Al6Ga2PAs7 (Cm)

This crystal was modelled from Ga8PAs7 (Cm; itself made from GaAs by substitution) by replacing 75% of the Ga by Al in an ordered pattern.

VASP relaxed the cell in PBE, with PBE PAW potentials (Al, P, Ga_d, As), a 450 eV cutoff, Gaussian smearing of 0.02 eV. That geometry also served for the hybrid HSE06@PBE (GPAW).

Computing times, on virtual CPUs of a shared server
Method | k-points | One run
PBE (VASP) | 7×7×2 | not given
r2SCAN (GPAW) | 7×7×2 | 4.5 min on 8 CPUs
HSE06@PBE (GPAW) | 4×4×1 | 2.4 min on 4 CPUs
One run is the wall time to compute the 16-atom cell from scratch, at fixed geometry with those k-points, plus any analysis of its bands, orbitals and charges, which differs between methods.

The formation energy's elemental references include orthorhombic P.

The crystal is monoclinic (Cm). Its primitive cell in POSCAR format:
Al6Ga2PAs7
1.0
1.1669 -2.0185 6.5881
1.1669 2.0185 6.5881
-13.9764 0 0
P Al Ga As
1 6 2 7
Direct
0.4378 0.4378 0.4059
0.9996 0.9996 0.0013
0.4999 0.4999 0.2552
0.7481 0.7481 0.6237
0.499 0.499 0.7483
0.2496 0.2496 0.8747
0.2559 0.2559 0.3756
0.9975 0.9975 0.4946
0.7503 0.7503 0.1263
0.6889 0.6889 0.2839
0.1868 0.1868 0.5291
0.6867 0.6867 0.7807
0.4374 0.4374 0.9062
0.1873 0.1873 0.0313
0.939 0.939 0.1595
0.9362 0.9362 0.6535

Method | Band gap (eV) | Formation energy (eV/atom) | Volume per atom (Å³)
PBE | 1.43 | −0.462 | 23.23
HSE06@PBE | 2.13 | n/a | n/a

In PBE the gap is direct; the valence edge is mainly As p; the conduction edge is mainly As s, Ga s and Al s. r2SCAN in the program GPAW disagrees on the formation energy, giving −0.597 eV/atom.

At 0 K, the machine-learned potential MACE-MPA-0 finds no imaginary vibration in a supercell of 64 atoms. Its PBE energy of mixing from Ga8PAs7 and Al8PAs7 in the Cm structure is +4 meV/atom.